Relaxed structures: La2AuCu4Sn3

In La2AuCu4Sn3, one Cu atom in 12 (site 1 of 3) was replaced by Li, Fe or Cd. All runs used one cell of 30 atoms, in which the atoms and the lattice relaxed.

La2AuCu4Sn3 (C222), relaxed in r2SCAN:
{"group": "C222", "cell": {"a": 6.346, "b": 6.371, "c": 10.347}, "sites": [["Au", "2c", 0, 0.5, 0.5], ["Cu", "2a", 0, 0, 0], ["Cu", "2b", 0, 0.5, 0], ["Cu", "4k", 0.25, 0.25, 0.6258], ["La", "4k", 0.25, 0.25, 0.2437], ["Sn", "2d", 0, 0, 0.5], ["Sn", "4k", 0.25, 0.25, 0.8706]]}

La2AuCu4Sn3 (C222), relaxed in PBEsol:
{"group": "C222", "cell": {"a": 6.266, "b": 6.29, "c": 10.3}, "sites": [["Au", "2c", 0, 0.5, 0.5], ["Cu", "2a", 0, 0, 0], ["Cu", "2b", 0, 0.5, 0], ["Cu", "4k", 0.25, 0.25, 0.6278], ["La", "4k", 0.25, 0.25, 0.2449], ["Sn", "2d", 0, 0, 0.5], ["Sn", "4k", 0.25, 0.25, 0.8708]]}

Li substituting for Cu (site 1 of 3) in La2AuCu4Sn3 (C222), 1 in 12, relaxed in r2SCAN:
{"group": "C222", "cell": {"a": 6.332, "b": 19.13, "c": 10.42}, "sites": [["Au", "2c", 0, 0.5, 0.5], ["Au", "4h", 0, 0.1713, 0.5], ["Cu", "2b", 0, 0.5, 0], ["Cu", "4g", 0, 0.1601, 0], ["Cu", "4g", 0, 0.338, 0], ["Cu", "4k", 0.25, 0.25, 0.3611], ["Cu", "8l", 0.2498, 0.4142, 0.6195], ["La", "4k", 0.25, 0.25, 0.7641], ["La", "8l", 0.2499, 0.0852, 0.2511], ["Li", "2a", 0, 0, 0], ["Sn", "2d", 0, 0, 0.5], ["Sn", "4h", 0, 0.3276, 0.5], ["Sn", "4k", 0.25, 0.25, 0.1186], ["Sn", "8l", 0.2456, 0.4175, 0.8634]]}

Li substituting for Cu (site 1 of 3) in La2AuCu4Sn3 (C222), 1 in 12, relaxed in PBEsol:
{"group": "C222", "cell": {"a": 6.25, "b": 18.883, "c": 10.369}, "sites": [["Au", "2c", 0, 0.5, 0.5], ["Au", "4h", 0, 0.1714, 0.5], ["Cu", "2b", 0, 0.5, 0], ["Cu", "4g", 0, 0.1595, 0], ["Cu", "4g", 0, 0.339, 0], ["Cu", "4k", 0.25, 0.25, 0.3584], ["Cu", "8l", 0.2498, 0.4141, 0.6214], ["La", "4k", 0.25, 0.25, 0.7634], ["La", "8l", 0.2498, 0.4146, 0.2527], ["Li", "2a", 0, 0, 0], ["Sn", "2d", 0, 0, 0.5], ["Sn", "4h", 0, 0.3274, 0.5], ["Sn", "4k", 0.25, 0.25, 0.117], ["Sn", "8l", 0.2465, 0.4182, 0.8632]]}

Fe substituting for Cu (site 1 of 3) in La2AuCu4Sn3 (C222), 1 in 12, spin-polarized, relaxed in r2SCAN:
{"group": "C222", "cell": {"a": 6.338, "b": 19.142, "c": 10.378}, "sites": [["Au", "2c", 0, 0.5, 0.5], ["Au", "4h", 0, 0.1672, 0.5], ["Cu", "2b", 0, 0.5, 0], ["Cu", "4g", 0, 0.1653, 0], ["Cu", "4g", 0, 0.3335, 0], ["Cu", "4k", 0.25, 0.25, 0.3726], ["Cu", "8l", 0.2498, 0.4163, 0.6251], ["Fe", "2a", 0, 0, 0], ["La", "4k", 0.25, 0.25, 0.7564], ["La", "8l", 0.2489, 0.4156, 0.245], ["Sn", "2d", 0, 0, 0.5], ["Sn", "4h", 0, 0.3327, 0.5], ["Sn", "4k", 0.25, 0.25, 0.1283], ["Sn", "8l", 0.2489, 0.0823, 0.8703]]}

Fe substituting for Cu (site 1 of 3) in La2AuCu4Sn3 (C222), 1 in 12, spin-polarized, relaxed in PBEsol:
{"group": "C222", "cell": {"a": 6.263, "b": 18.912, "c": 10.289}, "sites": [["Au", "2c", 0, 0.5, 0.5], ["Au", "4h", 0, 0.1674, 0.5], ["Cu", "2b", 0, 0.5, 0], ["Cu", "4g", 0, 0.1645, 0], ["Cu", "4g", 0, 0.3343, 0], ["Cu", "4k", 0.25, 0.25, 0.3703], ["Cu", "8l", 0.2495, 0.4162, 0.6266], ["Fe", "2a", 0, 0, 0], ["La", "4k", 0.25, 0.25, 0.7561], ["La", "8l", 0.2497, 0.4158, 0.2451], ["Sn", "2d", 0, 0, 0.5], ["Sn", "4h", 0, 0.3325, 0.5], ["Sn", "4k", 0.25, 0.25, 0.1268], ["Sn", "8l", 0.2482, 0.0818, 0.8707]]}

Cd substituting for Cu (site 1 of 3) in La2AuCu4Sn3 (C222), 1 in 12, relaxed in r2SCAN:
{"group": "C222", "cell": {"a": 6.332, "b": 19.155, "c": 10.528}, "sites": [["Au", "2c", 0, 0.5, 0.5], ["Au", "4h", 0, 0.1727, 0.5], ["Cd", "2a", 0, 0, 0], ["Cu", "2b", 0, 0.5, 0], ["Cu", "4g", 0, 0.1601, 0], ["Cu", "4g", 0, 0.3372, 0], ["Cu", "4k", 0.25, 0.25, 0.3593], ["Cu", "8l", 0.2493, 0.0862, 0.6163], ["La", "4k", 0.25, 0.25, 0.762], ["La", "8l", 0.2461, 0.0854, 0.2572], ["Sn", "2d", 0, 0, 0.5], ["Sn", "4h", 0, 0.3268, 0.5], ["Sn", "4k", 0.25, 0.25, 0.119], ["Sn", "8l", 0.2345, 0.4147, 0.8565]]}

Cd substituting for Cu (site 1 of 3) in La2AuCu4Sn3 (C222), 1 in 12, relaxed in PBEsol:
{"group": "C222", "cell": {"a": 6.245, "b": 18.911, "c": 10.483}, "sites": [["Au", "2c", 0, 0.5, 0.5], ["Au", "4h", 0, 0.1731, 0.5], ["Cd", "2a", 0, 0, 0], ["Cu", "2b", 0, 0.5, 0], ["Cu", "4g", 0, 0.1588, 0], ["Cu", "4g", 0, 0.3383, 0], ["Cu", "4k", 0.25, 0.25, 0.3558], ["Cu", "8l", 0.2494, 0.0864, 0.6175], ["La", "4k", 0.25, 0.25, 0.7617], ["La", "8l", 0.2452, 0.0855, 0.2584], ["Sn", "2d", 0, 0, 0.5], ["Sn", "4h", 0, 0.3263, 0.5], ["Sn", "4k", 0.25, 0.25, 0.1168], ["Sn", "8l", 0.2338, 0.4152, 0.8557]]}
